Relaxed structures: ZnSnP2

The amount of Bi in ZnSnP2 was varied, by putting it in place of one P atom in cells of 32, 16 and 8 atoms. In each cell the atoms and the lattice relaxed.

Bi substituting for P in ZnSnP2 (I-42d), 6.25% Bi, relaxed in HSE06 (VASP):
32
Lattice="5.7226 5.7117 0.0005 5.7226 -5.7117 0.0005 -0.001 -5.7117 -11.4373" pbc="T T T"
Sn 2.888 -2.863 -11.415
Zn 5.72 -0.041 -11.416
P 7.08 -7.082 -10.067
P 4.444 -4.306 -10.051
P 10.055 -4.31 -10.06
P 7.068 -1.486 -10.037
Zn 5.53 -8.403 -8.814
Sn 2.915 -5.773 -8.672
Sn 8.581 -5.714 -8.556
Zn 5.729 -2.879 -8.58
P 4.276 -7.244 -7.159
P 7.153 -4.193 -7.148
Bi 1.43 -3.97 -7.148
P 4.307 -1.533 -7.137
Sn 5.724 -5.714 -5.74
Zn 8.576 -2.879 -5.715
Sn 5.667 -0.061 -5.624
Zn 3.053 -2.691 -5.482
P 7.237 -1.486 -4.258
P 4.251 -4.31 -4.235
P 1.503 -1.371 -4.229
P 4.138 1.406 -4.245
Zn 8.585 -0.041 -2.88
Sn 5.695 2.848 -2.881
Sn 5.764 -2.905 -2.796
Zn 2.841 0.016 -2.781
P 7.144 1.315 -1.519
P 4.292 -1.371 -1.429
P 10.015 -1.346 -1.429
P 7.162 -4.397 -1.339
Zn 5.743 0.016 -0.078
Sn 8.542 2.806 -0.063

Bi substituting for P in ZnSnP2 (I-42d), 6.25% Bi, relaxed in PBEsol (VASP):
32
Lattice="5.6852 5.6723 0.0033 5.6852 -5.6723 0.0033 -0.0066 -5.6723 -11.3564" pbc="T T T"
Sn 2.866 -2.846 -11.327
Zn 5.676 -0.046 -11.331
P 6.993 -7.028 -9.996
P 4.445 -4.282 -9.973
P 10.014 -4.286 -9.99
P 6.977 -1.48 -9.961
Zn 5.465 -8.333 -8.767
Sn 2.878 -5.727 -8.605
Sn 8.522 -5.678 -8.486
Zn 5.687 -2.866 -8.519
P 4.231 -7.228 -7.106
P 7.102 -4.129 -7.094
Bi 1.417 -3.881 -7.097
P 4.289 -1.556 -7.084
Sn 5.683 -5.678 -5.701
Zn 8.517 -2.866 -5.668
Sn 5.642 -0.055 -5.586
Zn 3.054 -2.66 -5.424
P 4.191 -4.286 -4.197
P 7.228 -1.48 -4.227
P 1.527 -1.356 -4.195
P 4.074 1.39 -4.217
Zn 8.529 -0.046 -2.856
Sn 5.654 2.826 -2.864
Sn 5.732 -2.889 -2.768
Zn 2.822 0.018 -2.755
P 7.094 1.268 -1.514
P 4.263 -1.328 -1.417
P 9.948 -1.303 -1.414
P 7.118 -4.404 -1.317
Zn 5.704 0.018 -0.08
Sn 8.48 2.783 -0.062

Bi substituting for P in ZnSnP2 (I-42d), 6.25% Bi, relaxed in r2SCAN (VASP):
32
Lattice="5.7089 5.6983 0.0028 5.7089 -5.6983 0.0028 -0.0056 -5.6983 -11.4033" pbc="T T T"
Sn 2.877 -2.856 -11.378
Zn 5.703 -0.041 -11.379
P 7.035 -7.063 -10.036
P 4.451 -4.298 -10.019
P 10.046 -4.3 -10.029
P 7.023 -1.484 -10.006
Zn 5.503 -8.379 -8.792
Sn 2.9 -5.759 -8.645
Zn 5.716 -2.876 -8.557
Sn 8.558 -5.703 -8.525
P 4.255 -7.25 -7.136
P 7.133 -4.162 -7.124
Bi 1.424 -3.935 -7.126
P 4.301 -1.551 -7.114
Sn 5.707 -5.703 -5.722
Zn 8.55 -2.876 -5.69
Sn 5.656 -0.061 -5.605
Zn 3.053 -2.681 -5.458
P 4.219 -4.3 -4.218
P 7.242 -1.484 -4.241
P 1.521 -1.365 -4.214
P 4.105 1.4 -4.231
Zn 8.563 -0.041 -2.868
Sn 5.679 2.842 -2.872
Sn 5.752 -2.9 -2.782
Zn 2.833 0.017 -2.768
P 7.124 1.29 -1.516
P 4.281 -1.346 -1.423
P 9.99 -1.32 -1.421
P 7.147 -4.408 -1.328
Zn 5.729 0.017 -0.079
Sn 8.518 2.798 -0.062

Bi substituting for P in ZnSnP2 (I-42d), 12.5% Bi, relaxed in HSE06 (VASP):
16
Lattice="-2.8894 -2.8765 5.7682 2.8885 2.8771 5.768 -5.7825 5.7582 0.0008" pbc="T T T"
P -1.413 1.447 1.448
P -4.38 4.253 1.465
P -4.343 1.5 4.331
Bi 1.449 1.724 4.314
P -7.214 4.204 4.34
P -1.462 4.194 4.322
Zn -2.886 2.864 5.734
Sn -0.029 5.716 5.725
Sn -5.823 5.678 5.845
Zn -8.476 3.011 5.986
P -1.554 1.458 7.192
P -4.212 4.259 7.192
Zn -3.096 0.172 8.468
Sn -5.698 2.79 8.6
Sn -0.015 2.849 8.679
Zn -2.898 5.709 8.654

Bi substituting for P in ZnSnP2 (I-42d), 12.5% Bi, relaxed in PBEsol (VASP):
16
Lattice="-2.863 -2.8552 5.7337 2.8729 2.854 5.738 -5.7426 5.716 -0.0055" pbc="T T T"
P -1.367 1.431 1.436
P -4.382 4.213 1.462
P -4.305 1.52 4.305
Bi 1.433 1.775 4.288
P -7.148 4.131 4.31
P -1.469 4.134 4.298
Zn -2.861 2.833 5.7
Sn -0.028 5.666 5.69
Sn -5.759 5.633 5.799
Zn -8.39 2.99 5.958
P -1.564 1.442 7.142
P -4.134 4.221 7.151
Zn -3.096 0.193 8.4
Sn -5.664 2.782 8.551
Sn -0.004 2.816 8.631
Zn -2.868 5.656 8.605

Bi substituting for P in ZnSnP2 (I-42d), 12.5% Bi, relaxed in r2SCAN (VASP):
16
Lattice="-2.8763 -2.87 5.7568 2.884 2.8696 5.7604 -5.7657 5.7449 -0.004" pbc="T T T"
P -1.382 1.443 1.441
P -4.389 4.238 1.459
P -4.323 1.517 4.322
Bi 1.445 1.746 4.306
P -7.184 4.172 4.329
P -1.465 4.164 4.313
Zn -2.875 2.86 5.725
Sn -0.026 5.698 5.711
Sn -5.794 5.663 5.83
Zn -8.436 3.003 5.972
P -1.567 1.453 7.176
P -4.17 4.248 7.183
Zn -3.095 0.179 8.447
Sn -5.682 2.783 8.581
Zn -2.881 5.693 8.644
Sn -0.006 2.839 8.661

Bi substituting for P in ZnSnP2 (I-42d), 25% Bi, relaxed in HSE06 (VASP):
8
Lattice="5.8916 0 -0.003 0 -5.845 0 2.9488 2.9225 -5.8649" pbc="T T T"
Sn 5.822 -0.121 -5.835
Zn 3.152 -2.802 -5.687
P 7.427 -1.509 -4.41
P 4.36 1.413 -4.391
Zn 2.744 0.12 -3.111
Sn 5.966 -3.043 -2.966
P 1.474 -4.529 -1.467
Bi 4.419 -1.219 -1.468

Bi substituting for P in ZnSnP2 (I-42d), 25% Bi, relaxed in PBEsol (VASP):
8
Lattice="5.8456 0 0.0092 0 -5.7943 0 2.9136 2.8972 -5.8336" pbc="T T T"
Sn 5.771 -0.124 -5.806
Zn 3.135 -2.776 -5.641
P 7.394 -1.503 -4.378
P 4.284 1.395 -4.361
Zn 2.696 0.121 -3.108
Sn 5.907 -3.021 -2.933
P 1.459 -4.528 -1.457
Bi 4.382 -1.154 -1.453

Bi substituting for P in ZnSnP2 (I-42d), 25% Bi, relaxed in r2SCAN (VASP):
8
Lattice="5.8734 0 0.0075 0 -5.8307 0 2.9291 2.9154 -5.8566" pbc="T T T"
Sn 5.795 -0.124 -5.824
Zn 3.14 -2.794 -5.674
P 7.421 -1.505 -4.394
P 4.314 1.411 -4.382
Zn 2.722 0.122 -3.109
Sn 5.941 -3.04 -2.951
P 1.466 -4.541 -1.463
Bi 4.403 -1.191 -1.459
